Relaxed structures: BaSrCaFeO6

One point defect at a time was put into BaSrCaFeO6: O vacancy; Ba interstitial; H interstitial. The perfect cell has 30 atoms. Its lattice was held, and the atoms relaxed.

A neutral O vacancy in BaSrCaFeO6 (F-43m), 30-atom cell, spin-polarized, relaxed in r2SCAN:
29
Lattice="-4.0701 -4.0701 0 -4.0701 4.0701 0 0 -4.0701 -12.2103" pbc="T T T"
O -6.117 -2.047 -11.983
O -2.595 -4.372 -10.29
O -5.935 -3.801 -10.248
Fe -5.985 -1.979 -10.178
Ca -2.176 -2.042 -10.17
O -4.33 -1.558 -9.937
O -6.479 -2.116 -8.456
Ba -4.1 -4.053 -8.03
O -1.844 -2.116 -8.008
Sr -4.044 0.014 -7.803
O -3.869 -2.041 -6.248
O -1.997 -3.899 -6.124
Fe -2.004 -2.054 -6.118
Ca -6.1 -2.043 -6.09
O -2.051 -0.205 -6.143
O -0.176 -2.006 -6.007
O -2.119 -2.08 -4.302
Sr -4.021 -4.05 -4.115
Ba -4.036 -0.02 -4.065
O -6.045 -2.078 -3.858
Ca -1.985 -2.062 -2.089
Fe -6.043 -2.067 -2.038
O -4.207 -2.038 -2.019
O -6.081 -0.223 -2.034
O -1.968 0.163 -2.022
O -3.827 1.975 -1.975
Sr -4.047 -0.051 -0.276
Ba -8.088 -0.051 -0.175
O -5.986 -2.053 -0.136

A neutral O vacancy in BaSrCaFeO6 (F-43m), 30-atom cell, spin-polarized, relaxed in PBEsol:
29
Lattice="-4.0434 -4.0434 0 -4.0434 4.0434 0 0 -4.0434 -12.1302" pbc="T T T"
O -6.079 -2.029 -11.911
O -2.614 -4.338 -10.222
O -5.867 -3.775 -10.185
Fe -5.947 -1.958 -10.109
Ca -2.17 -2.024 -10.103
O -4.301 -1.498 -9.864
O -6.447 -2.108 -8.39
Ba -4.076 -4.034 -7.976
O -1.813 -2.11 -7.957
Sr -4.026 0.02 -7.747
O -3.85 -2.035 -6.221
O -1.979 -3.88 -6.083
Ca -6.061 -2.03 -6.053
Fe -1.994 -2.041 -6.08
O -2.05 -0.2 -6.106
O -0.173 -1.978 -5.946
O -2.127 -2.073 -4.269
Sr -3.988 -4.009 -4.094
Ba -4.006 -0.022 -4.036
O -5.991 -2.075 -3.84
Ca -1.966 -2.053 -2.073
Fe -5.998 -2.059 -2.024
O -4.169 -2.017 -2.002
O -6.052 -0.221 -2.028
O -1.939 0.152 -2.012
O -3.8 1.943 -1.959
Sr -4.024 -0.065 -0.268
Ba -8.031 -0.056 -0.186
O -5.937 -2.042 -0.132

A neutral Ba interstitial in BaSrCaFeO6 (F-43m), 30-atom cell, spin-polarized, relaxed in r2SCAN:
31
Lattice="-4.0701 -4.0701 0 -4.0701 4.0701 0 0 -4.0701 -12.2103" pbc="T T T"
Sr -4.07 -4.07 -12.108
O -6.105 -2.035 -12.038
O -3.889 -6.021 -10.322
O -2.119 -4.251 -10.322
O -6.021 -3.889 -10.322
O -4.251 -2.119 -10.322
Fe -6.105 -2.035 -10.275
Ca -2.035 -2.035 -10.162
Sr -4.07 0 -9.542
O -6.105 -2.035 -8.359
Ba -4.07 -4.07 -8.076
O -2.035 -2.035 -7.768
Ba -4.07 0 -6.905
Ca -6.105 -2.035 -5.943
O -2.115 -3.885 -5.79
O -3.885 -2.115 -5.79
Fe -2.035 -2.035 -5.836
O -0.185 -1.955 -5.79
O -1.955 -0.185 -5.79
O -2.035 -2.035 -4.077
Sr -4.07 -4.07 -4.027
O -6.105 -2.035 -3.76
Ba -4.07 0 -3.674
Fe -6.105 -2.035 -1.963
O -4.265 -2.034 -1.964
Ca -2.035 -2.035 -1.958
O -6.105 -0.195 -1.964
O -2.036 0.195 -1.964
O -3.875 2.034 -1.964
Ba -4.07 -4.07 -0.325
O -6.105 -2.035 -0.158

A neutral Ba interstitial in BaSrCaFeO6 (F-43m), 30-atom cell, spin-polarized, relaxed in PBEsol:
31
Lattice="-4.0434 -4.0434 0 -4.0434 4.0434 0 0 -4.0434 -12.1302" pbc="T T T"
Sr -4.043 -4.043 -12.026
O -6.065 -2.022 -11.959
O -3.87 -5.979 -10.255
O -2.108 -4.217 -10.255
O -5.979 -3.87 -10.255
O -4.217 -2.108 -10.255
Fe -6.065 -2.022 -10.2
Ca -2.022 -2.022 -10.095
Sr -4.043 0 -9.474
O -6.065 -2.022 -8.301
Ba -4.043 -4.043 -8.027
O -2.022 -2.022 -7.72
Ba -4.043 0 -6.853
Ca -6.065 -2.022 -5.906
O -2.103 -3.866 -5.753
O -3.866 -2.103 -5.753
Fe -2.022 -2.022 -5.807
O -0.178 -1.94 -5.753
O -1.94 -0.178 -5.753
O -2.022 -2.022 -4.051
Sr -4.043 -4.043 -4.001
O -6.065 -2.022 -3.742
Ba -4.043 0 -3.645
O -4.229 -2.021 -1.952
O -6.064 -0.186 -1.952
O -2.023 0.186 -1.952
O -3.857 2.021 -1.952
Fe -6.065 -2.022 -1.95
Ca -2.022 -2.022 -1.946
Ba -4.043 -4.043 -0.325
O -6.065 -2.022 -0.152

A neutral H interstitial in BaSrCaFeO6 (F-43m), 30-atom cell, spin-polarized, relaxed in r2SCAN:
31
Lattice="-4.0701 -4.0701 0 -4.0701 4.0701 0 0 -4.0701 -12.2103" pbc="T T T"
Ba -8.089 -4.07 -12.2
Sr -4.033 -4.085 -12.157
O -6.081 -1.972 -11.981
O -3.832 -6.093 -10.151
O -6.074 -3.889 -10.235
O -4.218 -2.075 -10.166
Ca -1.988 -2.054 -10.17
Fe -6.058 -2.045 -10.157
O -1.941 -4.278 -10.081
Sr -3.962 -0.029 -8.372
O -6.08 -2.136 -8.32
Ba -4.042 -4.082 -8.194
O -2.087 -1.899 -7.895
O -4.345 1.598 -6.209
O -2.348 -3.929 -6.082
Ca -6.136 -2.126 -6.089
Fe -2.047 -1.883 -6.056
O -3.846 -1.657 -6.137
H -5.446 0.198 -6.149
O -5.667 -4.277 -5.912
O -2.058 -2.09 -4.255
Sr -3.977 -4.032 -3.895
Ba -3.995 0.001 -3.907
O -6.065 -1.977 -3.849
O -4.208 -2.086 -2.023
Fe -6.048 -2.024 -2.008
Ca -1.973 -2.025 -1.991
O -2.019 0.209 -2.028
O -3.816 2.115 -2.033
O -5.974 -0.188 -1.931
O -6.067 -2.081 -0.181

A neutral H interstitial in BaSrCaFeO6 (F-43m), 30-atom cell, spin-polarized, relaxed in PBEsol:
31
Lattice="-4.0434 -4.0434 0 -4.0434 4.0434 0 0 -4.0434 -12.1302" pbc="T T T"
Sr -4.007 -4.067 -12.075
Ba -8.034 -4.047 -12.121
O -2.006 -5.973 -11.91
O -6.046 -3.875 -10.199
O -3.813 -6.039 -10.099
O -4.188 -2.089 -10.109
Fe -6.019 -2.037 -10.091
Ca -1.975 -2.05 -10.096
O -1.902 -4.255 -9.977
O -6.056 -2.165 -8.264
Sr -3.926 -0.036 -8.3
Ba -4.023 -4.06 -8.139
O -2.074 -1.856 -7.854
O -4.318 1.545 -6.163
O -2.341 -3.898 -6.066
O -3.837 -1.623 -6.092
H -5.387 0.257 -6.115
Ca -6.1 -2.104 -6.047
Fe -2.05 -1.865 -6.022
O -5.602 -4.241 -5.853
O -2.064 -2.094 -4.22
Sr -3.939 -3.999 -3.882
Ba -3.968 -0.003 -3.882
O -6.032 -1.935 -3.825
O -4.174 -2.09 -2.008
Fe -6.007 -2.011 -1.993
Ca -1.956 -2.012 -1.982
O -2.012 0.203 -2.036
O -3.793 2.122 -2.024
O -5.903 -0.182 -1.881
O -6.041 -2.102 -0.171
